Relaxed structures: MgLaCu2

Biaxial strain was applied to MgLaCu2 in the (111) plane. Positive strain is tensile. The atoms and the rest of the lattice relaxed, so that the only stress is the imposed one.

MgLaCu2 (Fm-3m), relaxed in r2SCAN (our DFT code):
{"group": "Fm-3m", "cell": {"a": 6.876}, "sites": [["Cu", "8c", 0.25, 0.25, 0.25], ["La", "4a", 0, 0, 0], ["Mg", "4b", 0, 0, 0.5]]}

MgLaCu2 (Fm-3m), relaxed in LDA (GPAW):
{"group": "Fm-3m", "cell": {"a": 6.712}, "sites": [["Cu", "8c", 0.25, 0.25, 0.25], ["La", "4a", 0, 0, 0], ["Mg", "4b", 0, 0, 0.5]]}

MgLaCu2 (Fm-3m), relaxed in r2SCAN+SOC (our DFT code):
{"group": "Fm-3m", "cell": {"a": 6.874}, "sites": [["Cu", "8c", 0.25, 0.25, 0.25], ["La", "4a", 0, 0, 0], ["Mg", "4b", 0, 0, 0.5]]}

MgLaCu2 (Fm-3m), relaxed in r2SCAN-L (VASP):
{"group": "Fm-3m", "cell": {"a": 6.885}, "sites": [["Cu", "8c", 0.25, 0.25, 0.25], ["La", "4a", 0, 0, 0], ["Mg", "4b", 0, 0, 0.5]]}

MgLaCu2 (Fm-3m), relaxed in HSE12s (our DFT code):
{"group": "Fm-3m", "cell": {"a": 6.976}, "sites": [["Cu", "8c", 0.25, 0.25, 0.25], ["La", "4a", 0, 0, 0], ["Mg", "4b", 0, 0, 0.5]]}

MgLaCu2 (Fm-3m), relaxed in optB88-vdW (SIESTA):
{"group": "Fm-3m", "cell": {"a": 6.801}, "sites": [["Cu", "8c", 0.25, 0.25, 0.25], ["La", "4a", 0, 0, 0], ["Mg", "4b", 0, 0, 0.5]]}

MgLaCu2 (Fm-3m), +1.2% biaxial strain in the (111) plane, relaxed in r2SCAN (our DFT code):
{"group": "R-3m", "cell": {"a": 4.92, "c": 11.692}, "sites": [["Cu", "6c", 0, 0, 0.2609], ["La", "3a", 0, 0, 0], ["Mg", "3b", 0, 0, 0.5]]}

MgLaCu2 (Fm-3m), +1.2% biaxial strain in the (111) plane, relaxed in PBEsol (our DFT code):
{"group": "R-3m", "cell": {"a": 4.864, "c": 11.579}, "sites": [["Cu", "6c", 0, 0, 0.2584], ["La", "3a", 0, 0, 0], ["Mg", "3b", 0, 0, 0.5]]}

MgLaCu2 (Fm-3m), +1.2% biaxial strain in the (111) plane, relaxed in LDA (GPAW):
{"group": "R-3m", "cell": {"a": 4.804, "c": 11.423}, "sites": [["Cu", "6c", 0, 0, 0.2587], ["La", "3a", 0, 0, 0], ["Mg", "3b", 0, 0, 0.5]]}

MgLaCu2 (Fm-3m), +1.2% biaxial strain in the (111) plane, relaxed in r2SCAN+SOC (our DFT code):
{"group": "R-3m", "cell": {"a": 4.919, "c": 11.694}, "sites": [["Cu", "6c", 0, 0, 0.2604], ["La", "3a", 0, 0, 0], ["Mg", "3b", 0, 0, 0.5]]}

MgLaCu2 (Fm-3m), +1.2% biaxial strain in the (111) plane, relaxed in r2SCAN-L (VASP):
{"group": "R-3m", "cell": {"a": 4.929, "c": 11.675}, "sites": [["Cu", "6c", 0, 0, 0.2616], ["La", "3a", 0, 0, 0], ["Mg", "3b", 0, 0, 0.5]]}

MgLaCu2 (Fm-3m), +1.2% biaxial strain in the (111) plane, relaxed in HSE12s (our DFT code):
{"group": "R-3m", "cell": {"a": 4.992, "c": 11.869}, "sites": [["Cu", "6c", 0, 0, 0.258], ["La", "3a", 0, 0, 0], ["Mg", "3b", 0, 0, 0.5]]}

MgLaCu2 (Fm-3m), +1.2% biaxial strain in the (111) plane, relaxed in HSE06 (our DFT code):
{"group": "R-3m", "cell": {"a": 4.966, "c": 11.794}, "sites": [["Cu", "6c", 0, 0, 0.2597], ["La", "3a", 0, 0, 0], ["Mg", "3b", 0, 0, 0.5]]}

MgLaCu2 (Fm-3m), +1.2% biaxial strain in the (111) plane, relaxed in optB88-vdW (SIESTA):
{"group": "R-3m", "cell": {"a": 4.867, "c": 11.604}, "sites": [["Cu", "6c", 0, 0, 0.2574], ["La", "3a", 0, 0, 0], ["Mg", "3b", 0, 0, 0.5]]}

MgLaCu2 (Fm-3m), +2.4% biaxial strain in the (111) plane, relaxed in r2SCAN (our DFT code):
{"group": "R-3m", "cell": {"a": 4.979, "c": 11.593}, "sites": [["Cu", "6c", 0, 0, 0.2635], ["La", "3a", 0, 0, 0], ["Mg", "3b", 0, 0, 0.5]]}

MgLaCu2 (Fm-3m), +2.4% biaxial strain in the (111) plane, relaxed in PBEsol (our DFT code):
{"group": "R-3m", "cell": {"a": 4.921, "c": 11.478}, "sites": [["Cu", "6c", 0, 0, 0.2613], ["La", "3a", 0, 0, 0], ["Mg", "3b", 0, 0, 0.5]]}

MgLaCu2 (Fm-3m), +2.4% biaxial strain in the (111) plane, relaxed in LDA (GPAW):
{"group": "R-3m", "cell": {"a": 4.861, "c": 11.321}, "sites": [["Cu", "6c", 0, 0, 0.2616], ["La", "3a", 0, 0, 0], ["Mg", "3b", 0, 0, 0.5]]}

MgLaCu2 (Fm-3m), +2.4% biaxial strain in the (111) plane, relaxed in r2SCAN+SOC (our DFT code):
{"group": "R-3m", "cell": {"a": 4.977, "c": 11.593}, "sites": [["Cu", "6c", 0, 0, 0.2631], ["La", "3a", 0, 0, 0], ["Mg", "3b", 0, 0, 0.5]]}

MgLaCu2 (Fm-3m), +2.4% biaxial strain in the (111) plane, relaxed in HSE12s (our DFT code):
{"group": "R-3m", "cell": {"a": 5.051, "c": 11.745}, "sites": [["Cu", "6c", 0, 0, 0.2616], ["La", "3a", 0, 0, 0], ["Mg", "3b", 0, 0, 0.5]]}

MgLaCu2 (Fm-3m), +2.4% biaxial strain in the (111) plane, relaxed in HSE06 (our DFT code):
{"group": "R-3m", "cell": {"a": 5.025, "c": 11.686}, "sites": [["Cu", "6c", 0, 0, 0.2627], ["La", "3a", 0, 0, 0], ["Mg", "3b", 0, 0, 0.5]]}

MgLaCu2 (Fm-3m), +2.4% biaxial strain in the (111) plane, relaxed in optB88-vdW (SIESTA):
{"group": "R-3m", "cell": {"a": 4.925, "c": 11.499}, "sites": [["Cu", "6c", 0, 0, 0.2615], ["La", "3a", 0, 0, 0], ["Mg", "3b", 0, 0, 0.5]]}

MgLaCu2 (Fm-3m), +3.6% biaxial strain in the (111) plane, relaxed in r2SCAN (our DFT code):
{"group": "R-3m", "cell": {"a": 5.037, "c": 11.508}, "sites": [["Cu", "6c", 0, 0, 0.2648], ["La", "3a", 0, 0, 0], ["Mg", "3b", 0, 0, 0.5]]}

MgLaCu2 (Fm-3m), +3.6% biaxial strain in the (111) plane, relaxed in PBEsol (our DFT code):
{"group": "R-3m", "cell": {"a": 4.979, "c": 11.396}, "sites": [["Cu", "6c", 0, 0, 0.2628], ["La", "3a", 0, 0, 0], ["Mg", "3b", 0, 0, 0.5]]}

MgLaCu2 (Fm-3m), +3.6% biaxial strain in the (111) plane, relaxed in LDA (GPAW):
{"group": "R-3m", "cell": {"a": 4.918, "c": 11.237}, "sites": [["Cu", "6c", 0, 0, 0.2632], ["La", "3a", 0, 0, 0], ["Mg", "3b", 0, 0, 0.5]]}

MgLaCu2 (Fm-3m), +3.6% biaxial strain in the (111) plane, relaxed in r2SCAN+SOC (our DFT code):
{"group": "R-3m", "cell": {"a": 5.036, "c": 11.507}, "sites": [["Cu", "6c", 0, 0, 0.2645], ["La", "3a", 0, 0, 0], ["Mg", "3b", 0, 0, 0.5]]}

MgLaCu2 (Fm-3m), +3.6% biaxial strain in the (111) plane, relaxed in r2SCAN-L (VASP):
{"group": "R-3m", "cell": {"a": 5.046, "c": 11.485}, "sites": [["Cu", "6c", 0, 0, 0.2662], ["La", "3a", 0, 0, 0], ["Mg", "3b", 0, 0, 0.5]]}

MgLaCu2 (Fm-3m), +3.6% biaxial strain in the (111) plane, relaxed in HSE12s (our DFT code):
{"group": "R-3m", "cell": {"a": 5.11, "c": 11.653}, "sites": [["Cu", "6c", 0, 0, 0.2636], ["La", "3a", 0, 0, 0], ["Mg", "3b", 0, 0, 0.5]]}

MgLaCu2 (Fm-3m), +3.6% biaxial strain in the (111) plane, relaxed in HSE06 (our DFT code):
{"group": "R-3m", "cell": {"a": 5.084, "c": 11.599}, "sites": [["Cu", "6c", 0, 0, 0.2646], ["La", "3a", 0, 0, 0], ["Mg", "3b", 0, 0, 0.5]]}

MgLaCu2 (Fm-3m), +3.6% biaxial strain in the (111) plane, relaxed in optB88-vdW (SIESTA):
{"group": "R-3m", "cell": {"a": 4.982, "c": 11.423}, "sites": [["Cu", "6c", 0, 0, 0.2644], ["La", "3a", 0, 0, 0], ["Mg", "3b", 0, 0, 0.5]]}

MgLaCu2 (Fm-3m), +3.6% biaxial strain in the (111) plane, other dimensions held, relaxed in r2SCAN (our DFT code):
{"group": "R-3m", "cell": {"a": 5.037, "c": 11.909}, "sites": [["Cu", "6c", 0, 0, 0.2656], ["La", "3a", 0, 0, 0], ["Mg", "3b", 0, 0, 0.5]]}

MgLaCu2 (Fm-3m), +3.6% biaxial strain in the (111) plane, other dimensions held, relaxed in PBEsol (our DFT code):
{"group": "R-3m", "cell": {"a": 4.979, "c": 11.772}, "sites": [["Cu", "6c", 0, 0, 0.2625], ["La", "3a", 0, 0, 0], ["Mg", "3b", 0, 0, 0.5]]}

MgLaCu2 (Fm-3m), +3.6% biaxial strain in the (111) plane, other dimensions held, relaxed in LDA (GPAW):
{"group": "R-3m", "cell": {"a": 4.918, "c": 11.627}, "sites": [["Cu", "6c", 0, 0, 0.263], ["La", "3a", 0, 0, 0], ["Mg", "3b", 0, 0, 0.5]]}

MgLaCu2 (Fm-3m), +3.6% biaxial strain in the (111) plane, other dimensions held, relaxed in r2SCAN+SOC (our DFT code):
{"group": "R-3m", "cell": {"a": 5.036, "c": 11.906}, "sites": [["Cu", "6c", 0, 0, 0.265], ["La", "3a", 0, 0, 0], ["Mg", "3b", 0, 0, 0.5]]}

MgLaCu2 (Fm-3m), +3.6% biaxial strain in the (111) plane, other dimensions held, relaxed in r2SCAN-L (VASP):
{"group": "R-3m", "cell": {"a": 5.046, "c": 11.93}, "sites": [["Cu", "6c", 0, 0, 0.2649], ["La", "3a", 0, 0, 0], ["Mg", "3b", 0, 0, 0.5]]}

MgLaCu2 (Fm-3m), +3.6% biaxial strain in the (111) plane, other dimensions held, relaxed in HSE12s (our DFT code):
{"group": "R-3m", "cell": {"a": 5.11, "c": 12.082}, "sites": [["Cu", "6c", 0, 0, 0.2615], ["La", "3a", 0, 0, 0], ["Mg", "3b", 0, 0, 0.5]]}

MgLaCu2 (Fm-3m), +3.6% biaxial strain in the (111) plane, other dimensions held, relaxed in HSE06 (our DFT code):
{"group": "R-3m", "cell": {"a": 5.084, "c": 12.021}, "sites": [["Cu", "6c", 0, 0, 0.2637], ["La", "3a", 0, 0, 0], ["Mg", "3b", 0, 0, 0.5]]}

MgLaCu2 (Fm-3m), +3.6% biaxial strain in the (111) plane, other dimensions held, relaxed in optB88-vdW (SIESTA):
{"group": "R-3m", "cell": {"a": 4.982, "c": 11.78}, "sites": [["Cu", "6c", 0, 0, 0.2659], ["La", "3a", 0, 0, 0], ["Mg", "3b", 0, 0, 0.5]]}
